Relaxed structures: Si2N2O

Biaxial strain was applied to Si2N2O in the (100) plane. Positive strain is tensile. The atoms and the rest of the lattice relaxed, so that the only stress is the imposed one.

Si2N2O (Cmc21), relaxed in r2SCAN+D3(BJ)-ATM (our DFT code):
{"group": "Cmc2_1", "cell": {"a": 8.865, "b": 5.482, "c": 4.844}, "sites": [["N", "8b", 0.2168, 0.1246, 0.8459], ["O", "4a", 0, 0.2152, 0.4465], ["Si", "8b", 0.1764, 0.1515, 0.5003]]}

Si2N2O (Cmc21), -1.6% biaxial strain in the (100) plane, relaxed in r2SCAN (our DFT code):
{"group": "Cmc2_1", "cell": {"a": 8.938, "b": 5.413, "c": 4.778}, "sites": [["N", "8b", 0.213, 0.1263, 0.849], ["O", "4a", 0, 0.2245, 0.4409], ["Si", "8b", 0.1741, 0.1549, 0.5]]}

Si2N2O (Cmc21), -1.6% biaxial strain in the (100) plane, relaxed in PBEsol (our DFT code):
{"group": "Cmc2_1", "cell": {"a": 8.973, "b": 5.429, "c": 4.787}, "sites": [["N", "8b", 0.2126, 0.1263, 0.8496], ["O", "4a", 0, 0.2261, 0.4394], ["Si", "8b", 0.1738, 0.1552, 0.5002]]}

Si2N2O (Cmc21), -1.6% biaxial strain in the (100) plane, relaxed in r2SCAN+D3(BJ)-ATM (our DFT code):
{"group": "Cmc2_1", "cell": {"a": 8.914, "b": 5.394, "c": 4.767}, "sites": [["N", "8b", 0.2114, 0.1268, 0.85], ["O", "4a", 0, 0.2289, 0.4386], ["Si", "8b", 0.1737, 0.1558, 0.5002]]}

Si2N2O (Cmc21), -1.6% biaxial strain in the (100) plane, relaxed in OFR2 (VASP):
{"group": "Cmc2_1", "cell": {"a": 8.956, "b": 5.42, "c": 4.788}, "sites": [["N", "8b", 0.2105, 0.1274, 0.851], ["O", "4a", 0, 0.2317, 0.4357], ["Si", "8b", 0.1734, 0.156, 0.5006]]}

Si2N2O (Cmc21), -0.8% biaxial strain in the (100) plane, relaxed in r2SCAN (our DFT code):
{"group": "Cmc2_1", "cell": {"a": 8.913, "b": 5.457, "c": 4.817}, "sites": [["N", "8b", 0.2156, 0.1251, 0.8469], ["O", "4a", 0, 0.2177, 0.4448], ["Si", "8b", 0.1754, 0.1527, 0.5001]]}

Si2N2O (Cmc21), -0.8% biaxial strain in the (100) plane, relaxed in PBEsol (our DFT code):
{"group": "Cmc2_1", "cell": {"a": 8.948, "b": 5.474, "c": 4.826}, "sites": [["N", "8b", 0.2154, 0.1251, 0.8475], ["O", "4a", 0, 0.219, 0.4433], ["Si", "8b", 0.1752, 0.153, 0.5003]]}

Si2N2O (Cmc21), -0.8% biaxial strain in the (100) plane, relaxed in r2SCAN+D3(BJ)-ATM (our DFT code):
{"group": "Cmc2_1", "cell": {"a": 8.89, "b": 5.438, "c": 4.805}, "sites": [["N", "8b", 0.2141, 0.1257, 0.8479], ["O", "4a", 0, 0.2222, 0.4425], ["Si", "8b", 0.175, 0.1537, 0.5003]]}

Si2N2O (Cmc21), -0.8% biaxial strain in the (100) plane, relaxed in OFR2 (VASP):
{"group": "Cmc2_1", "cell": {"a": 8.932, "b": 5.464, "c": 4.827}, "sites": [["N", "8b", 0.2131, 0.1261, 0.849], ["O", "4a", 0, 0.2254, 0.4395], ["Si", "8b", 0.1747, 0.154, 0.5007]]}

Si2N2O (Cmc21), +0.8% biaxial strain in the (100) plane, relaxed in r2SCAN (our DFT code):
{"group": "Cmc2_1", "cell": {"a": 8.855, "b": 5.546, "c": 4.895}, "sites": [["N", "8b", 0.221, 0.1233, 0.843], ["O", "4a", 0, 0.2038, 0.4528], ["Si", "8b", 0.1782, 0.1486, 0.5]]}

Si2N2O (Cmc21), +0.8% biaxial strain in the (100) plane, relaxed in PBEsol (our DFT code):
{"group": "Cmc2_1", "cell": {"a": 8.891, "b": 5.562, "c": 4.904}, "sites": [["N", "8b", 0.2209, 0.1231, 0.8435], ["O", "4a", 0, 0.205, 0.4515], ["Si", "8b", 0.178, 0.1488, 0.5002]]}

Si2N2O (Cmc21), +0.8% biaxial strain in the (100) plane, relaxed in r2SCAN+D3(BJ)-ATM (our DFT code):
{"group": "Cmc2_1", "cell": {"a": 8.837, "b": 5.526, "c": 4.883}, "sites": [["N", "8b", 0.2195, 0.1237, 0.8439], ["O", "4a", 0, 0.2082, 0.4506], ["Si", "8b", 0.1778, 0.1494, 0.5002]]}

Si2N2O (Cmc21), +0.8% biaxial strain in the (100) plane, relaxed in OFR2 (VASP):
{"group": "Cmc2_1", "cell": {"a": 8.879, "b": 5.552, "c": 4.904}, "sites": [["N", "8b", 0.2188, 0.124, 0.8449], ["O", "4a", 0, 0.2111, 0.4478], ["Si", "8b", 0.1775, 0.1496, 0.5007]]}

Si2N2O (Cmc21), +1.6% biaxial strain in the (100) plane, relaxed in r2SCAN (our DFT code):
{"group": "Cmc2_1", "cell": {"a": 8.822, "b": 5.59, "c": 4.934}, "sites": [["N", "8b", 0.2237, 0.1226, 0.8412], ["O", "4a", 0, 0.1969, 0.4568], ["Si", "8b", 0.1796, 0.1466, 0.4998]]}

Si2N2O (Cmc21), +1.6% biaxial strain in the (100) plane, relaxed in PBEsol (our DFT code):
{"group": "Cmc2_1", "cell": {"a": 8.858, "b": 5.606, "c": 4.943}, "sites": [["N", "8b", 0.2236, 0.1224, 0.8416], ["O", "4a", 0, 0.198, 0.4556], ["Si", "8b", 0.1794, 0.1468, 0.5]]}

Si2N2O (Cmc21), +1.6% biaxial strain in the (100) plane, relaxed in r2SCAN+D3(BJ)-ATM (our DFT code):
{"group": "Cmc2_1", "cell": {"a": 8.807, "b": 5.57, "c": 4.922}, "sites": [["N", "8b", 0.2223, 0.1229, 0.842], ["O", "4a", 0, 0.2011, 0.4547], ["Si", "8b", 0.1792, 0.1474, 0.5001]]}

Si2N2O (Cmc21), +1.6% biaxial strain in the (100) plane, relaxed in OFR2 (VASP):
{"group": "Cmc2_1", "cell": {"a": 8.852, "b": 5.596, "c": 4.943}, "sites": [["N", "8b", 0.2216, 0.1232, 0.8429], ["O", "4a", 0, 0.2036, 0.452], ["Si", "8b", 0.179, 0.1475, 0.5006]]}

Si2N2O (Cmc21), +1.6% biaxial strain in the (100) plane, other dimensions held, relaxed in r2SCAN (our DFT code):
{"group": "Cmc2_1", "cell": {"a": 8.885, "b": 5.59, "c": 4.934}, "sites": [["N", "8b", 0.2242, 0.1225, 0.8408], ["O", "4a", 0, 0.1947, 0.4582], ["Si", "8b", 0.1792, 0.1467, 0.4995]]}

Si2N2O (Cmc21), +1.6% biaxial strain in the (100) plane, other dimensions held, relaxed in PBEsol (our DFT code):
{"group": "Cmc2_1", "cell": {"a": 8.921, "b": 5.606, "c": 4.943}, "sites": [["N", "8b", 0.2242, 0.1223, 0.8411], ["O", "4a", 0, 0.1955, 0.4572], ["Si", "8b", 0.1791, 0.1469, 0.4997]]}

Si2N2O (Cmc21), +1.6% biaxial strain in the (100) plane, other dimensions held, relaxed in r2SCAN+D3(BJ)-ATM (our DFT code):
{"group": "Cmc2_1", "cell": {"a": 8.865, "b": 5.57, "c": 4.922}, "sites": [["N", "8b", 0.2229, 0.1228, 0.8416], ["O", "4a", 0, 0.1987, 0.4561], ["Si", "8b", 0.1789, 0.1475, 0.4998]]}

Si2N2O (Cmc21), +1.6% biaxial strain in the (100) plane, other dimensions held, relaxed in OFR2 (VASP):
{"group": "Cmc2_1", "cell": {"a": 8.909, "b": 5.596, "c": 4.943}, "sites": [["N", "8b", 0.2223, 0.1231, 0.8424], ["O", "4a", 0, 0.2009, 0.4535], ["Si", "8b", 0.1787, 0.1475, 0.5003]]}
